Relaxed structures from a DFT study of interstitial N in WS2 (P63/mmc)

They can include metastable forms and reference structures, such as a clean host or a free molecule. Learned potentials proposed many of the starting structures, and made any amorphous part.

A periodic cell (NS36W18, charge -3), relaxed in r2SCAN+rVV10:
55
Lattice="9.5115 0 0 4.7557 8.2372 0 0 0 12.4942" pbc="T T T"
N 4.705 7.797 0.072
S 4.739 6.72 1.244
S 4.76 0.925 1.625
S 7.9 0.947 1.629
S 1.617 0.95 1.622
S 3.223 3.703 1.641
S 6.3 3.7 1.648
S 9.519 3.662 1.613
S 7.915 6.393 1.59
S 11.111 6.394 1.596
W 6.272 7.302 3.126
W 12.737 7.298 3.135
W 3.179 1.836 3.196
W 6.327 1.839 3.203
W 9.512 1.829 3.17
W 7.92 4.558 3.176
W 11.107 4.559 3.173
W 9.506 7.313 3.15
W 4.768 4.59 3.283
S 1.579 0.891 4.719
S 4.755 0.889 4.738
S 7.937 0.894 4.719
S 9.52 3.659 4.733
S 7.915 6.409 4.7
S 11.1 6.407 4.705
S 3.165 3.655 4.766
S 6.371 3.657 4.772
S 4.762 6.435 4.757
S 6.331 7.335 7.748
S 9.508 7.336 7.734
S 12.69 7.338 7.741
S 3.166 1.835 7.774
S 6.345 1.831 7.778
S 9.507 1.818 7.777
S 4.754 4.575 7.765
S 7.925 4.572 7.755
S 11.094 4.571 7.753
W 1.585 0.907 9.339
W 4.758 0.91 9.324
W 7.932 0.899 9.345
W 3.172 3.676 9.326
W 6.346 3.675 9.329
W 9.512 3.663 9.315
W 4.753 6.42 9.316
W 7.929 6.423 9.285
W 11.102 6.427 9.278
S 3.173 1.835 10.89
S 6.335 1.834 10.892
S 9.513 1.83 10.897
S 4.753 4.588 10.885
S 7.931 4.596 10.873
S 11.09 4.598 10.871
S 6.339 7.31 10.888
S 9.513 7.316 10.875
S 12.683 7.306 10.903

A periodic cell (NS36W18, charge -1), relaxed in r2SCAN+rVV10:
55
Lattice="9.5115 0 0 4.7557 8.2372 0 0 0 12.4942" pbc="T T T"
S 1.589 0.908 1.478
S 4.756 0.905 1.479
S 7.924 0.907 1.479
S 3.174 3.658 1.483
S 6.337 3.657 1.484
S 9.512 3.657 1.477
S 4.756 6.397 1.485
S 7.93 6.402 1.48
S 11.092 6.402 1.48
W 3.172 1.82 3.033
W 6.333 1.818 3.034
W 9.508 1.82 3.041
W 4.752 4.565 3.046
W 7.923 4.572 3.033
W 11.093 4.571 3.033
W 6.343 7.307 3.034
W 9.506 7.311 3.046
W 12.674 7.308 3.035
S 1.61 0.894 4.572
S 4.756 0.909 4.607
S 7.906 0.895 4.574
S 6.346 3.65 4.605
S 3.166 3.652 4.606
S 9.512 3.684 4.573
S 4.755 6.405 4.605
S 7.924 6.398 4.606
S 11.096 6.399 4.607
S 9.531 1.857 6.761
S 3.109 1.821 7.914
S 6.393 1.821 7.912
S 7.966 4.537 7.916
S 11.052 4.536 7.916
S 4.755 4.582 7.894
S 9.505 7.323 7.894
S 6.322 7.381 7.915
S 12.696 7.378 7.912
N 9.513 1.838 8.444
W 1.555 0.939 9.541
W 4.755 0.927 9.453
W 7.958 0.939 9.533
W 9.511 3.63 9.541
W 3.165 3.663 9.453
W 6.353 3.661 9.455
W 4.758 6.426 9.456
W 7.917 6.408 9.458
W 11.104 6.41 9.453
S 3.189 1.842 11.033
S 6.319 1.835 11.03
S 4.755 4.58 11.004
S 7.911 4.591 11.034
S 11.112 4.591 11.033
S 6.345 7.309 11.035
S 9.508 7.323 10.998
S 12.671 7.308 11.03
S 9.506 1.831 11.147

A periodic cell (NS36W18, charge +1), relaxed in r2SCAN+rVV10:
55
Lattice="9.5115 0 0 4.7557 8.2372 0 0 0 12.4942" pbc="T T T"
S 1.581 0.903 1.55
S 7.921 0.902 1.549
S 3.174 3.642 1.544
S 6.333 3.644 1.544
S 9.507 3.655 1.546
S 7.92 6.402 1.546
S 11.094 6.402 1.543
S 4.749 0.901 1.556
S 4.751 6.391 1.55
W 3.156 1.813 3.111
W 6.33 1.812 3.108
W 9.5 1.815 3.103
W 4.747 4.554 3.105
W 7.904 4.569 3.094
W 11.1 4.567 3.091
W 6.329 7.304 3.107
W 9.501 7.301 3.108
W 12.673 7.303 3.105
S 9.509 3.688 4.619
S 1.577 0.9 4.662
S 4.751 0.899 4.667
S 7.92 0.898 4.659
S 6.338 3.649 4.664
S 3.166 3.652 4.664
S 4.751 6.389 4.665
S 7.917 6.396 4.664
S 11.097 6.394 4.663
S 9.529 2.395 6.969
S 3.105 1.775 7.904
S 6.353 1.773 7.902
S 4.736 4.548 7.89
S 7.844 4.59 7.871
S 11.145 4.603 7.872
S 6.293 7.314 7.907
S 9.491 7.292 7.887
S 12.685 7.318 7.915
N 9.513 1.607 8.429
W 9.507 3.541 9.328
W 3.163 3.625 9.437
W 6.324 3.621 9.436
W 7.892 6.393 9.446
W 1.563 0.853 9.524
W 4.734 0.884 9.452
W 7.917 0.868 9.518
W 4.743 6.376 9.472
W 11.093 6.392 9.452
S 7.954 4.509 10.931
S 11.035 4.508 10.938
S 3.159 1.806 11.027
S 6.302 1.799 11.024
S 4.74 4.525 11.008
S 9.486 7.277 11.002
S 12.653 7.267 11.043
S 9.493 1.809 11.08
S 6.332 7.251 11.053

A periodic cell (NS36W18, charge +1, atomic moments summing to 1.6 μB), relaxed in r2SCAN+rVV10:
55
Lattice="9.5115 0 0 4.7557 8.2372 0 0 0 12.4942" pbc="T T T"
S 1.581 0.901 1.528
S 4.751 0.896 1.529
S 7.92 0.899 1.531
S 3.172 3.648 1.522
S 6.335 3.647 1.522
S 9.507 3.645 1.53
S 4.753 6.389 1.523
S 7.921 6.394 1.527
S 11.09 6.394 1.527
W 3.163 1.817 3.08
W 6.323 1.818 3.08
W 9.5 1.808 3.087
W 4.746 4.555 3.085
W 7.909 4.561 3.078
W 11.094 4.558 3.076
W 6.328 7.297 3.081
W 9.5 7.299 3.09
W 12.676 7.292 3.08
S 1.6 0.89 4.622
S 4.749 0.903 4.641
S 7.9 0.885 4.621
S 3.168 3.651 4.644
S 6.336 3.65 4.646
S 9.507 3.678 4.62
S 4.753 6.388 4.645
S 7.918 6.39 4.644
S 11.095 6.388 4.642
S 9.44 1.851 6.78
S 3.113 1.802 7.924
S 6.349 1.808 7.921
S 7.933 4.527 7.921
S 11.057 4.52 7.925
S 4.737 4.554 7.917
S 6.313 7.338 7.922
S 9.492 7.3 7.9
S 12.68 7.326 7.923
N 9.511 1.813 8.424
W 1.554 0.909 9.527
W 4.744 0.895 9.463
W 7.936 0.91 9.511
W 3.153 3.638 9.474
W 6.334 3.646 9.472
W 9.503 3.617 9.524
W 4.751 6.398 9.473
W 7.914 6.389 9.466
W 11.08 6.391 9.462
S 3.166 1.807 11.042
S 6.315 1.804 11.03
S 4.739 4.557 11.025
S 7.908 4.564 11.036
S 11.084 4.565 11.039
S 6.337 7.292 11.04
S 9.495 7.3 11.016
S 12.655 7.294 11.03
S 9.489 1.804 11.119

A periodic cell (NS36W18, atomic moments summing to 0.7 μB), relaxed in r2SCAN+rVV10:
55
Lattice="9.5115 0 0 4.7557 8.2372 0 0 0 12.4942" pbc="T T T"
S 1.585 0.9 1.52
S 4.749 0.9 1.527
S 7.916 0.899 1.52
S 3.172 3.647 1.522
S 6.332 3.647 1.522
S 9.507 3.651 1.521
S 4.751 6.387 1.522
S 7.925 6.397 1.519
S 11.086 6.397 1.518
W 3.164 1.816 3.081
W 6.328 1.814 3.08
W 9.502 1.808 3.074
W 4.748 4.556 3.089
W 7.908 4.566 3.074
W 11.098 4.565 3.072
W 6.336 7.297 3.074
W 9.502 7.303 3.088
W 12.67 7.295 3.073
S 1.593 0.882 4.616
S 4.75 0.904 4.648
S 7.906 0.881 4.614
S 3.163 3.649 4.648
S 6.34 3.646 4.648
S 9.508 3.677 4.599
S 4.751 6.394 4.644
S 7.918 6.393 4.646
S 11.095 6.392 4.645
S 9.5 2.089 6.803
S 3.105 1.791 7.923
S 6.364 1.79 7.924
S 4.738 4.542 7.91
S 7.927 4.523 7.925
S 11.06 4.526 7.926
S 6.304 7.334 7.92
S 9.491 7.29 7.901
S 12.682 7.333 7.919
N 9.498 1.773 8.438
W 1.547 0.902 9.534
W 4.738 0.889 9.463
W 7.934 0.902 9.532
W 3.15 3.63 9.47
W 6.334 3.628 9.471
W 9.498 3.602 9.53
W 4.743 6.386 9.47
W 7.904 6.383 9.466
W 11.086 6.384 9.465
S 3.165 1.802 11.043
S 6.307 1.797 11.04
S 4.739 4.544 11.023
S 7.905 4.556 11.038
S 11.085 4.557 11.038
S 6.329 7.278 11.042
S 9.492 7.29 11.014
S 12.657 7.279 11.039
S 9.492 1.798 11.136

A periodic cell (NS76W38, charge -1), relaxed in r2SCAN+rVV10:
115
Lattice="-11.0967 -8.2372 0 -12.6819 5.4914 0 -6.341 0 -12.4942" pbc="T T T"
S -15.842 -7.329 -10.944
S -23.778 -4.579 -10.888
S -20.621 -4.571 -10.92
S -17.437 -4.569 -10.946
S -14.252 -4.571 -10.923
S -25.344 -1.837 -10.907
S -22.193 -1.828 -10.891
S -19.027 -1.813 -10.911
S -15.848 -1.814 -10.909
S -12.684 -1.831 -10.892
S -9.525 -1.845 -10.907
S -23.774 0.911 -10.893
S -20.611 0.913 -10.894
S -17.435 0.915 -10.894
S -14.268 0.913 -10.885
S -11.112 0.906 -10.902
S -7.934 0.908 -10.942
S -19.023 3.644 -10.922
S -15.837 3.647 -10.905
W -17.437 -6.409 -9.386
W -14.261 -6.412 -9.375
W -19.023 -3.655 -9.377
W -15.851 -3.657 -9.377
W -7.931 -0.921 -9.374
W -9.515 1.825 -9.372
W -17.432 4.571 -9.375
W -25.362 -3.663 -9.336
W -22.192 -3.662 -9.336
W -12.681 -3.664 -9.339
W -23.776 -0.916 -9.331
W -20.608 -0.914 -9.333
W -17.437 -0.916 -9.341
W -14.267 -0.918 -9.33
W -11.098 -0.92 -9.336
W -22.193 1.827 -9.332
W -19.023 1.828 -9.339
W -15.852 1.828 -9.33
W -12.683 1.828 -9.328
S -15.836 -7.332 -7.843
S -20.589 -4.586 -7.796
S -17.439 -4.557 -7.847
S -14.283 -4.587 -7.798
S -11.099 -4.577 -7.769
S -25.375 -1.826 -7.782
S -22.189 -1.834 -7.769
S -19.02 -1.844 -7.785
S -15.856 -1.846 -7.783
S -12.681 -1.836 -7.771
S -9.501 -1.825 -7.781
S -20.605 0.917 -7.77
S -17.441 0.912 -7.773
S -14.268 0.912 -7.764
S -11.083 0.916 -7.78
S -7.94 0.905 -7.841
S -19.022 3.677 -7.797
S -15.863 3.668 -7.782
S -12.679 3.662 -7.769
S -17.422 -6.388 -5.662
S -11.114 -6.398 -4.608
S -22.167 -3.666 -4.596
S -12.71 -3.663 -4.595
S -9.504 -3.632 -4.608
S -20.593 -0.918 -4.607
S -17.438 -0.925 -4.593
S -14.278 -0.92 -4.609
S -11.077 -0.895 -4.596
S -12.663 1.841 -4.61
S -19.019 1.873 -4.594
S -15.861 1.859 -4.609
S -14.285 4.6 -4.595
S -14.353 -6.407 -4.536
S -18.967 -3.717 -4.536
S -15.908 -3.72 -4.536
S -7.892 -0.821 -4.538
S -4.786 -0.822 -4.538
S -9.424 1.829 -4.539
N -6.339 1.842 -3.988
W -11.096 -4.562 -3.052
W -7.923 -4.566 -3.051
W -22.194 -1.82 -3.052
W -14.267 0.927 -3.058
W -12.693 -7.302 -3.025
W -20.596 -4.572 -3
W -14.279 -4.57 -2.998
W -19.021 -1.832 -3.024
W -15.853 -1.832 -3.025
W -12.681 -1.818 -3.048
W -9.498 -1.811 -3.026
W -6.339 -1.804 -2.999
W -17.437 0.927 -3.047
W -11.085 0.933 -3.028
W -15.863 3.68 -3.026
W -12.682 3.672 -3.049
W -17.437 -4.603 -2.891
W -7.891 0.947 -2.895
W -4.788 0.946 -2.892
S -11.089 -6.388 -1.49
S -9.509 -3.657 -1.49
S -6.341 -3.667 -1.478
S -22.209 -3.639 -1.479
S -12.664 -3.639 -1.478
S -20.616 -0.901 -1.488
S -17.436 -0.897 -1.479
S -14.26 -0.895 -1.49
S -11.101 -0.905 -1.482
S -15.847 1.833 -1.489
S -12.691 1.843 -1.491
S -14.261 4.584 -1.482
S -14.234 -6.39 -1.414
S -19.045 -3.623 -1.414
S -15.831 -3.622 -1.413
S -7.937 -0.934 -1.416
S -4.742 -0.936 -1.415
S -9.545 1.846 -1.416
S -6.341 1.841 -1.276

A periodic cell (NS76W38, charge +1), relaxed in r2SCAN+rVV10:
115
Lattice="-11.0967 -8.2372 0 -12.6819 5.4914 0 -6.341 0 -12.4942" pbc="T T T"
S -15.85 -7.317 -10.928
S -23.782 -4.568 -10.91
S -20.623 -4.57 -10.933
S -17.437 -4.563 -10.942
S -14.253 -4.572 -10.933
S -25.361 -1.828 -10.918
S -22.197 -1.825 -10.919
S -19.028 -1.808 -10.935
S -15.846 -1.808 -10.932
S -12.677 -1.823 -10.915
S -9.514 -1.827 -10.917
S -23.775 0.919 -10.916
S -20.611 0.925 -10.919
S -17.436 0.928 -10.92
S -14.265 0.926 -10.914
S -11.099 0.92 -10.914
S -7.928 0.92 -10.927
S -19.023 3.663 -10.924
S -15.847 3.666 -10.919
W -17.437 -6.396 -9.375
W -14.266 -6.398 -9.366
W -25.366 -3.654 -9.351
W -22.195 -3.654 -9.356
W -12.679 -3.656 -9.358
W -19.037 -3.642 -9.389
W -15.837 -3.642 -9.388
W -23.779 -0.91 -9.355
W -20.611 -0.905 -9.362
W -17.438 -0.906 -9.367
W -14.264 -0.905 -9.358
W -11.094 -0.909 -9.352
W -7.926 -0.912 -9.365
W -22.193 1.837 -9.354
W -19.024 1.837 -9.358
W -15.852 1.838 -9.355
W -12.682 1.839 -9.351
W -9.512 1.84 -9.364
W -17.438 4.58 -9.366
S -17.437 -4.525 -7.866
S -15.85 -7.32 -7.815
S -20.601 -4.565 -7.805
S -14.272 -4.566 -7.806
S -11.097 -4.57 -7.794
S -25.368 -1.82 -7.795
S -22.192 -1.823 -7.795
S -19.025 -1.823 -7.81
S -15.851 -1.824 -7.808
S -12.681 -1.825 -7.795
S -9.507 -1.824 -7.793
S -20.607 0.921 -7.795
S -17.439 0.919 -7.798
S -14.267 0.922 -7.792
S -11.091 0.924 -7.794
S -7.927 0.917 -7.814
S -19.022 3.668 -7.799
S -15.857 3.668 -7.794
S -12.681 3.67 -7.79
S -17.437 -5.837 -5.508
S -14.333 -6.448 -4.601
S -11.124 -6.423 -4.63
S -22.218 -3.678 -4.637
S -12.677 -3.677 -4.636
S -9.516 -3.665 -4.622
S -19.099 -3.622 -4.634
S -15.794 -3.624 -4.637
S -20.636 -0.908 -4.635
S -17.448 -0.92 -4.636
S -14.256 -0.912 -4.637
S -11.089 -0.926 -4.622
S -7.915 -0.911 -4.581
S -4.783 -0.912 -4.578
S -19.031 1.833 -4.61
S -15.864 1.826 -4.622
S -12.679 1.818 -4.628
S -9.465 1.791 -4.604
S -14.29 4.562 -4.619
N -6.345 1.614 -4.06
W -17.446 -4.683 -3.17
W -12.704 -7.336 -3.058
W -20.631 -4.595 -3.077
W -14.264 -4.596 -3.076
W -11.105 -4.591 -3.068
W -7.937 -4.585 -3.059
W -22.211 -1.843 -3.074
W -19.052 -1.825 -3.075
W -15.842 -1.825 -3.077
W -12.684 -1.842 -3.071
W -17.445 0.899 -3.06
W -14.271 0.907 -3.068
W -11.094 0.904 -3.059
W -12.694 3.647 -3.066
W -6.35 -1.85 -3.019
W -9.518 -1.845 -3.047
W -7.926 0.873 -2.968
W -4.773 0.871 -2.964
W -15.862 3.644 -3.045
S -19.001 -3.695 -1.575
S -15.893 -3.694 -1.576
S -14.26 -6.407 -1.474
S -11.108 -6.421 -1.507
S -22.204 -3.672 -1.509
S -12.69 -3.673 -1.508
S -9.527 -3.682 -1.497
S -6.348 -3.697 -1.484
S -20.629 -0.931 -1.507
S -17.446 -0.943 -1.513
S -14.268 -0.926 -1.51
S -11.112 -0.927 -1.499
S -15.855 1.805 -1.497
S -12.689 1.819 -1.505
S -9.536 1.83 -1.476
S -14.269 4.562 -1.496
S -7.95 -0.961 -1.444
S -4.75 -0.964 -1.442
S -6.351 1.834 -1.401

A periodic cell (NS76W38, atomic moments summing to 0.7 μB), relaxed in r2SCAN+rVV10:
115
Lattice="-11.0967 -8.2372 0 -12.6819 5.4914 0 -6.341 0 -12.4942" pbc="T T T"
S -15.841 -7.328 -10.948
S -23.776 -4.576 -10.903
S -20.619 -4.572 -10.929
S -17.435 -4.569 -10.944
S -14.251 -4.572 -10.932
S -25.348 -1.834 -10.917
S -22.192 -1.829 -10.906
S -19.025 -1.816 -10.922
S -15.845 -1.816 -10.921
S -12.68 -1.83 -10.907
S -9.523 -1.843 -10.922
S -23.775 0.912 -10.908
S -20.61 0.912 -10.911
S -17.433 0.913 -10.911
S -14.264 0.914 -10.902
S -11.106 0.91 -10.913
S -7.932 0.909 -10.946
S -19.021 3.643 -10.937
S -15.835 3.648 -10.921
W -17.435 -6.414 -9.392
W -14.26 -6.407 -9.378
W -25.362 -3.662 -9.35
W -19.031 -3.656 -9.382
W -15.839 -3.656 -9.382
W -12.679 -3.663 -9.351
W -17.435 -0.916 -9.354
W -11.094 -0.918 -9.35
W -7.928 -0.927 -9.386
W -19.022 1.827 -9.356
W -9.513 1.83 -9.375
W -17.432 4.565 -9.386
W -22.191 -3.661 -9.348
W -23.776 -0.916 -9.346
W -20.607 -0.914 -9.349
W -14.264 -0.915 -9.346
W -22.193 1.828 -9.349
W -15.85 1.828 -9.348
W -12.681 1.831 -9.344
S -17.434 -4.556 -7.859
S -15.837 -7.344 -7.848
S -20.595 -4.581 -7.802
S -14.274 -4.582 -7.803
S -11.096 -4.575 -7.785
S -25.371 -1.826 -7.794
S -22.189 -1.831 -7.784
S -19.02 -1.839 -7.798
S -15.851 -1.84 -7.797
S -12.678 -1.833 -7.786
S -9.5 -1.828 -7.796
S -20.604 0.917 -7.788
S -17.438 0.913 -7.789
S -14.266 0.915 -7.782
S -11.085 0.918 -7.793
S -7.935 0.892 -7.847
S -19.02 3.668 -7.812
S -15.859 3.665 -7.797
S -12.68 3.664 -7.784
S -17.444 -6.172 -5.667
S -14.342 -6.425 -4.566
S -11.118 -6.421 -4.619
S -22.181 -3.685 -4.609
S -19.001 -3.707 -4.562
S -15.89 -3.708 -4.562
S -12.71 -3.683 -4.609
S -9.515 -3.659 -4.621
S -20.606 -0.934 -4.617
S -17.446 -0.938 -4.607
S -14.283 -0.937 -4.619
S -11.093 -0.92 -4.614
S -7.906 -0.863 -4.57
S -4.791 -0.862 -4.57
S -19.028 1.842 -4.611
S -15.866 1.833 -4.622
S -12.674 1.818 -4.621
S -9.451 1.812 -4.567
S -14.284 4.573 -4.614
N -6.348 1.797 -4.033
W -11.105 -4.585 -3.063
W -7.932 -4.585 -3.062
W -22.201 -1.842 -3.061
W -12.689 -1.841 -3.06
W -17.445 0.908 -3.059
W -14.274 0.906 -3.068
W -12.688 3.65 -3.06
W -12.7 -7.33 -3.045
W -20.607 -4.592 -3.02
W -14.283 -4.592 -3.02
W -19.03 -1.845 -3.037
W -15.859 -1.845 -3.038
W -9.511 -1.832 -3.048
W -6.348 -1.832 -3.024
W -11.093 0.907 -3.046
W -15.866 3.659 -3.048
W -17.445 -4.617 -2.943
W -7.909 0.923 -2.94
W -4.788 0.923 -2.939
S -11.101 -6.414 -1.502
S -22.214 -3.665 -1.491
S -12.676 -3.665 -1.491
S -9.519 -3.674 -1.502
S -6.348 -3.683 -1.491
S -20.624 -0.92 -1.497
S -17.444 -0.916 -1.489
S -14.268 -0.917 -1.499
S -11.107 -0.929 -1.496
S -15.855 1.818 -1.503
S -12.695 1.819 -1.503
S -14.271 4.561 -1.496
S -14.25 -6.416 -1.442
S -19.041 -3.651 -1.444
S -15.849 -3.651 -1.444
S -7.944 -0.949 -1.448
S -4.752 -0.95 -1.448
S -9.544 1.82 -1.443
S -6.349 1.821 -1.33

A periodic cell (NS36W18, charge +1), relaxed in HSE06:
55
Lattice="9.5115 0 0 4.7557 8.2372 0 0 0 12.4942" pbc="T T T"
S 1.58 0.902 1.563
S 4.749 0.9 1.568
S 7.92 0.901 1.563
S 3.172 3.642 1.558
S 6.331 3.643 1.557
S 9.505 3.655 1.558
S 4.75 6.39 1.563
S 7.919 6.401 1.557
S 11.092 6.4 1.556
W 3.158 1.813 3.113
W 6.33 1.812 3.111
W 9.5 1.815 3.106
W 4.747 4.555 3.11
W 7.904 4.569 3.096
W 11.1 4.568 3.094
W 6.33 7.304 3.109
W 9.501 7.302 3.111
W 12.673 7.302 3.107
S 9.507 3.688 4.61
S 1.577 0.898 4.655
S 4.75 0.899 4.661
S 7.918 0.896 4.652
S 3.164 3.65 4.657
S 6.337 3.648 4.657
S 4.75 6.389 4.659
S 7.916 6.395 4.657
S 11.095 6.393 4.656
S 9.519 2.402 6.99
S 3.108 1.775 7.911
S 6.356 1.771 7.912
S 4.738 4.548 7.894
S 7.84 4.593 7.88
S 11.148 4.604 7.881
S 6.293 7.317 7.911
S 9.492 7.29 7.892
S 12.689 7.32 7.92
N 9.506 1.606 8.432
W 9.504 3.539 9.326
W 4.735 0.881 9.448
W 3.164 3.625 9.432
W 6.321 3.62 9.433
W 7.888 6.393 9.441
W 11.099 6.391 9.446
W 1.56 0.855 9.519
W 7.924 0.866 9.518
W 4.745 6.375 9.467
S 7.951 4.512 10.919
S 11.04 4.511 10.924
S 3.16 1.805 11.012
S 6.306 1.798 11.009
S 4.741 4.525 10.994
S 6.333 7.256 11.039
S 9.489 7.274 10.986
S 12.656 7.267 11.031
S 9.496 1.812 11.071

A periodic cell (NS36W18, net moment 1 μB), relaxed in HSE06:
55
Lattice="9.5115 0 0 4.7557 8.2372 0 0 0 12.4942" pbc="T T T"
S 1.583 0.901 1.53
S 4.748 0.9 1.538
S 7.916 0.899 1.53
S 3.172 3.647 1.534
S 6.331 3.646 1.534
S 9.506 3.649 1.531
S 4.751 6.386 1.532
S 7.924 6.396 1.53
S 11.085 6.396 1.53
W 3.161 1.813 3.08
W 6.327 1.812 3.079
W 9.5 1.807 3.075
W 4.747 4.556 3.086
W 7.91 4.564 3.072
W 11.095 4.563 3.071
W 6.335 7.298 3.072
W 9.5 7.302 3.085
W 12.669 7.297 3.071
S 1.591 0.882 4.607
S 4.75 0.903 4.632
S 7.907 0.881 4.606
S 3.163 3.648 4.632
S 6.34 3.646 4.632
S 9.507 3.674 4.592
S 4.751 6.394 4.628
S 7.917 6.392 4.63
S 11.095 6.392 4.629
S 9.5 2.084 6.816
S 3.106 1.792 7.938
S 6.365 1.791 7.939
S 4.739 4.543 7.925
S 7.927 4.524 7.938
S 11.062 4.528 7.938
S 6.305 7.334 7.936
S 9.492 7.291 7.916
S 12.682 7.332 7.935
N 9.497 1.773 8.442
W 1.545 0.904 9.533
W 4.739 0.89 9.464
W 7.937 0.904 9.53
W 3.152 3.632 9.472
W 6.335 3.631 9.473
W 9.499 3.6 9.525
W 4.744 6.387 9.473
W 7.906 6.383 9.467
W 11.087 6.384 9.467
S 3.165 1.802 11.031
S 6.308 1.798 11.029
S 4.74 4.545 11.013
S 7.908 4.556 11.026
S 11.084 4.557 11.026
S 6.33 7.28 11.031
S 9.493 7.291 11.003
S 12.658 7.28 11.029
S 9.492 1.8 11.124

A periodic cell (NS36W18, charge -1), relaxed in HSE06:
55
Lattice="9.5115 0 0 4.7557 8.2372 0 0 0 12.4942" pbc="T T T"
S 1.587 0.908 1.49
S 4.755 0.904 1.492
S 7.924 0.907 1.49
S 3.175 3.658 1.496
S 6.337 3.656 1.496
S 9.511 3.655 1.489
S 4.755 6.397 1.497
S 7.929 6.401 1.492
S 11.092 6.401 1.493
W 3.169 1.818 3.033
W 6.333 1.816 3.034
W 9.506 1.819 3.043
W 4.752 4.565 3.046
W 7.924 4.57 3.033
W 11.091 4.568 3.033
W 6.342 7.309 3.034
W 9.505 7.31 3.044
W 12.672 7.309 3.034
S 1.608 0.895 4.565
S 4.755 0.909 4.592
S 7.906 0.896 4.567
S 6.346 3.649 4.591
S 3.166 3.651 4.591
S 9.512 3.681 4.567
S 4.755 6.405 4.59
S 7.923 6.397 4.591
S 11.097 6.399 4.592
S 9.532 1.855 6.771
S 3.109 1.822 7.928
S 6.394 1.822 7.925
S 7.966 4.537 7.929
S 11.053 4.536 7.929
S 4.755 4.582 7.91
S 9.506 7.324 7.908
S 6.322 7.383 7.928
S 12.698 7.379 7.925
N 9.513 1.837 8.445
W 1.552 0.942 9.538
W 4.757 0.928 9.453
W 7.963 0.941 9.53
W 9.512 3.626 9.538
W 3.166 3.664 9.454
W 6.354 3.663 9.456
W 4.759 6.427 9.458
W 7.919 6.409 9.458
W 11.105 6.411 9.453
S 3.188 1.842 11.02
S 6.32 1.836 11.016
S 4.755 4.58 10.992
S 7.913 4.591 11.021
S 11.111 4.591 11.019
S 6.345 7.311 11.022
S 9.509 7.324 10.985
S 12.672 7.309 11.017
S 9.506 1.831 11.135

A periodic cell (NS36W18, charge -3), relaxed in HSE06:
55
Lattice="9.5115 0 0 4.7557 8.2372 0 0 0 12.4942" pbc="T T T"
N 4.718 7.812 0.062
S 4.739 6.749 1.226
S 1.612 0.95 1.629
S 4.759 0.925 1.642
S 7.896 0.952 1.64
S 9.52 3.661 1.627
S 7.912 6.387 1.604
S 11.111 6.39 1.608
S 3.232 3.705 1.661
S 6.294 3.698 1.671
W 6.27 7.303 3.116
W 9.504 7.309 3.148
W 12.731 7.304 3.127
W 3.175 1.832 3.197
W 6.326 1.833 3.207
W 9.511 1.829 3.169
W 7.921 4.555 3.177
W 11.106 4.558 3.173
W 4.768 4.58 3.298
S 1.574 0.886 4.702
S 4.752 0.882 4.723
S 7.94 0.891 4.705
S 9.521 3.658 4.719
S 4.76 6.439 4.739
S 7.911 6.408 4.681
S 11.103 6.407 4.686
S 3.156 3.648 4.757
S 6.382 3.652 4.764
S 3.164 1.834 7.79
S 6.347 1.829 7.794
S 9.506 1.817 7.795
S 4.753 4.574 7.781
S 7.922 4.57 7.768
S 11.096 4.572 7.767
S 6.33 7.336 7.761
S 9.51 7.34 7.75
S 12.691 7.339 7.758
W 1.587 0.908 9.342
W 4.758 0.916 9.325
W 3.171 3.674 9.328
W 6.346 3.672 9.329
W 9.514 3.667 9.315
W 4.755 6.422 9.319
W 7.928 6.422 9.284
W 11.106 6.428 9.28
W 7.932 0.899 9.351
S 3.172 1.834 10.879
S 6.334 1.833 10.88
S 9.514 1.836 10.885
S 4.753 4.589 10.873
S 7.93 4.597 10.858
S 11.09 4.6 10.859
S 6.338 7.308 10.88
S 9.512 7.314 10.857
S 12.693 7.307 10.901

A periodic cell (NS36W18, charge +1, net moment 2 μB), relaxed in HSE06:
55
Lattice="9.5115 0 0 4.7557 8.2372 0 0 0 12.4942" pbc="T T T"
S 1.58 0.9 1.546
S 4.749 0.896 1.546
S 7.918 0.898 1.547
S 3.171 3.647 1.54
S 6.333 3.647 1.54
S 9.506 3.646 1.546
S 4.752 6.387 1.541
S 7.921 6.394 1.544
S 11.088 6.393 1.544
W 3.165 1.818 3.09
W 6.323 1.817 3.088
W 9.5 1.81 3.091
W 4.746 4.556 3.096
W 7.908 4.562 3.087
W 11.096 4.559 3.086
W 6.328 7.295 3.091
W 9.501 7.3 3.099
W 12.675 7.291 3.088
S 1.598 0.889 4.62
S 4.749 0.902 4.642
S 7.898 0.884 4.616
S 3.167 3.649 4.644
S 6.335 3.648 4.645
S 9.505 3.676 4.615
S 4.751 6.387 4.645
S 7.917 6.389 4.644
S 11.095 6.387 4.641
S 9.446 1.848 6.794
S 3.118 1.805 7.924
S 6.35 1.811 7.921
S 7.928 4.531 7.922
S 11.061 4.526 7.924
S 4.737 4.556 7.916
S 6.313 7.334 7.923
S 9.494 7.301 7.898
S 12.681 7.325 7.923
N 9.509 1.81 8.422
W 1.558 0.908 9.516
W 4.743 0.894 9.454
W 7.933 0.907 9.504
W 3.153 3.639 9.467
W 6.332 3.645 9.463
W 9.504 3.622 9.512
W 4.749 6.395 9.466
W 7.916 6.391 9.456
W 11.08 6.392 9.453
S 3.167 1.807 11.024
S 6.316 1.805 11.014
S 4.74 4.557 11.01
S 7.909 4.565 11.018
S 11.084 4.566 11.022
S 6.338 7.293 11.023
S 9.496 7.301 11
S 12.656 7.295 11.015
S 9.492 1.807 11.098
